Computed properties of PtCd2 (Cmcm)

This crystal was modelled from PtAg2 (Cmcm) by replacing Ag by Cd.

How was it computed?
r2SCAN: meta-GGA DFT (our DFT code), gave the structure
PBEsol: plane-wave DFT (our DFT code), relaxed for itself

Computing times, on virtual CPUs of a shared AMD EPYC server
Method | k-points | One run
r2SCAN (our DFT code) | 9×9×8 | 93 s on 1 CPU
PBEsol (our DFT code) | 9×9×8 | 52 s on 1 CPU
TM (VASP) | 9×9×8 | not given
rSCAN (VASP) | 9×9×8 | not given
HSE06 (our DFT code) | 7×7×7 | 50 s on 6 CPUs
HISS (our DFT code) | 7×7×7 | 51 s on 6 CPUs
One run is the wall time to compute the 6-atom cell from scratch, at fixed geometry with those k-points, plus any analysis of its bands, orbitals and charges, which differs between methods.

The plasma energy is the unscreened one, from the bands' slopes on the Fermi surface, which was sampled on a fine grid of its own, and not on the k-mesh. It is not the plasmon's energy, which is shifted by transitions between bands. Among metals that have been measured, Drude fits to optical data mostly come within 10% of such values for simple and noble metals. They are up to about 40% lower for transition metals and their compounds, and lower still for strongly correlated ones. The mean over directions is a root mean square. Spin-orbit coupling can matter with Pt: in tests on metals with 5d elements, it lowered the plasma energy by 5% typically and 17% at most. The resistivity is only the part that phonons cause in a perfect, ordered crystal, by the Boltzmann equation with harmonic phonons and no thermal expansion. In tests, half of 74 compounds measured 1.1 to 2 times r2SCAN's value, or 1.2 to 2.1 times PBEsol's, in part from their defects. A quarter measured more, carbides often several times as much, and a few about a third less than was computed. Spin-orbit coupling is left out, and can matter with Pt: in tests with Ta, W, Re, Ir and Pt, leaving it out put the resistivity 4 to 36% low. The mean over directions is the inverse of the mean conductivity, and is near a polycrystal's value.

What does the calculation predict?
Method | Formation energy (eV/atom) | Volume per atom (Å³) | Resistivity from phonons at 300 K (mean over directions), in μΩ cm | Drude plasma energy (mean over directions), in eV
r2SCAN | −0.275 | 18.06 | 7.94 | 7.20
PBEsol | −0.227 | 17.59 | 7.28 | 7.02

It has no band gap in r2SCAN. It has none in HSE06 or HISS either.

What is known of its stability?
At 0 K, r2SCAN finds no imaginary vibration in a supercell of 162 atoms.

Where are the atoms?
data_PtCd2
_symmetry_space_group_name_H-M 'Cmcm'
_symmetry_Int_Tables_number 63
_cell_length_a 8.789
_cell_length_b 5.089
_cell_length_c 4.845
_cell_angle_alpha 90
_cell_angle_beta 90
_cell_angle_gamma 90
loop_
_atom_site_label
_atom_site_fract_x
_atom_site_fract_y
_atom_site_fract_z
Cd1 0.3391 0.1848 0.25
Pt1 0 0.1787 0.25